Relaxed structures: WAs2

In WAs2, every W atom was replaced by Nb, Mo or Ta. Each began in the structure of WAs2, and the atoms and the lattice relaxed within its symmetry.

WAs2 (I4/mmm), unstable to distortion according to a learned potential, relaxed in PBE+D3(BJ) (GPAW):
{"group": "I4/mmm", "cell": {"a": 3.124, "c": 10.625}, "sites": [["As", "4e", 0, 0, 0.3611], ["W", "2a", 0, 0, 0]]}

WAs2 (I4/mmm), unstable to distortion according to a learned potential, relaxed in LDA (VASP):
{"group": "I4/mmm", "cell": {"a": 3.081, "c": 10.985}, "sites": [["As", "4e", 0, 0, 0.3645], ["W", "2a", 0, 0, 0]]}

WAs2 (I4/mmm), unstable to distortion according to a learned potential, relaxed in r2SCAN+rVV10 (VASP) (doubtful: it relaxed to a cell whose proportions differ from the given one's by over 8%):
{"group": "I4/mmm", "cell": {"a": 3.097, "c": 11.513}, "sites": [["As", "4e", 0, 0, 0.3693], ["W", "2a", 0, 0, 0]]}

WAs2 (I4/mmm), unstable to distortion according to a learned potential, relaxed in vdW-DF-C09 (SIESTA):
{"group": "I4/mmm", "cell": {"a": 3.13, "c": 11.012}, "sites": [["As", "4e", 0, 0, 0.3622], ["W", "2a", 0, 0, 0]]}

NbAs2 (I4/mmm), relaxed in PBE+D3(BJ) (GPAW):
{"group": "I4/mmm", "cell": {"a": 3.391, "c": 8.454}, "sites": [["As", "4e", 0, 0, 0.3377], ["Nb", "2a", 0, 0, 0]]}

NbAs2 (I4/mmm), relaxed in LDA (VASP):
{"group": "I4/mmm", "cell": {"a": 3.393, "c": 8.452}, "sites": [["As", "4e", 0, 0, 0.3382], ["Nb", "2a", 0, 0, 0]]}

NbAs2 (I4/mmm), relaxed in r2SCAN+rVV10 (VASP):
{"group": "I4/mmm", "cell": {"a": 3.423, "c": 8.508}, "sites": [["As", "4e", 0, 0, 0.3386], ["Nb", "2a", 0, 0, 0]]}

NbAs2 (I4/mmm), relaxed in vdW-DF-C09 (SIESTA):
{"group": "I4/mmm", "cell": {"a": 3.429, "c": 8.606}, "sites": [["As", "4e", 0, 0, 0.3395], ["Nb", "2a", 0, 0, 0]]}

MoAs2 (I4/mmm), relaxed in PBE+D3(BJ) (GPAW):
{"group": "I4/mmm", "cell": {"a": 3.349, "c": 8.387}, "sites": [["As", "4e", 0, 0, 0.3368], ["Mo", "2a", 0, 0, 0]]}

MoAs2 (I4/mmm), relaxed in LDA (VASP):
{"group": "I4/mmm", "cell": {"a": 3.336, "c": 8.369}, "sites": [["As", "4e", 0, 0, 0.3375], ["Mo", "2a", 0, 0, 0]]}

MoAs2 (I4/mmm), relaxed in r2SCAN+rVV10 (VASP):
{"group": "I4/mmm", "cell": {"a": 3.375, "c": 8.415}, "sites": [["As", "4e", 0, 0, 0.3375], ["Mo", "2a", 0, 0, 0]]}

MoAs2 (I4/mmm), relaxed in vdW-DF-C09 (SIESTA):
{"group": "I4/mmm", "cell": {"a": 3.375, "c": 8.574}, "sites": [["As", "4e", 0, 0, 0.3397], ["Mo", "2a", 0, 0, 0]]}

TaAs2 (I4/mmm), relaxed in LDA (VASP):
{"group": "I4/mmm", "cell": {"a": 3.382, "c": 8.45}, "sites": [["As", "4e", 0, 0, 0.3381], ["Ta", "2a", 0, 0, 0]]}

TaAs2 (I4/mmm), relaxed in r2SCAN+rVV10 (VASP):
{"group": "I4/mmm", "cell": {"a": 3.417, "c": 8.508}, "sites": [["As", "4e", 0, 0, 0.3383], ["Ta", "2a", 0, 0, 0]]}

TaAs2 (I4/mmm), relaxed in vdW-DF-C09 (SIESTA):
{"group": "I4/mmm", "cell": {"a": 3.42, "c": 8.621}, "sites": [["As", "4e", 0, 0, 0.3395], ["Ta", "2a", 0, 0, 0]]}

TaAs2 (I4/mmm), held on the lattice of WAs2, relaxed in PBE+D3(BJ) (GPAW):
{"group": "I4/mmm", "cell": {"a": 3.126, "c": 10.611}, "sites": [["As", "4e", 0, 0, 0.3544], ["Ta", "2a", 0, 0, 0]]}

TaAs2 (I4/mmm), held on the lattice of WAs2, relaxed in LDA (VASP):
{"group": "I4/mmm", "cell": {"a": 3.081, "c": 10.985}, "sites": [["As", "4e", 0, 0, 0.3572], ["Ta", "2a", 0, 0, 0]]}

TaAs2 (I4/mmm), held on the lattice of WAs2, relaxed in r2SCAN+rVV10 (VASP) (doubtful: it relaxed to a cell whose proportions differ from the given one's by over 8%):
{"group": "I4/mmm", "cell": {"a": 3.098, "c": 11.522}, "sites": [["As", "4e", 0, 0, 0.3611], ["Ta", "2a", 0, 0, 0]]}

TaAs2 (I4/mmm), held on the lattice of WAs2, relaxed in vdW-DF-C09 (SIESTA):
{"group": "I4/mmm", "cell": {"a": 3.129, "c": 11.018}, "sites": [["As", "4e", 0, 0, 0.3567], ["Ta", "2a", 0, 0, 0]]}
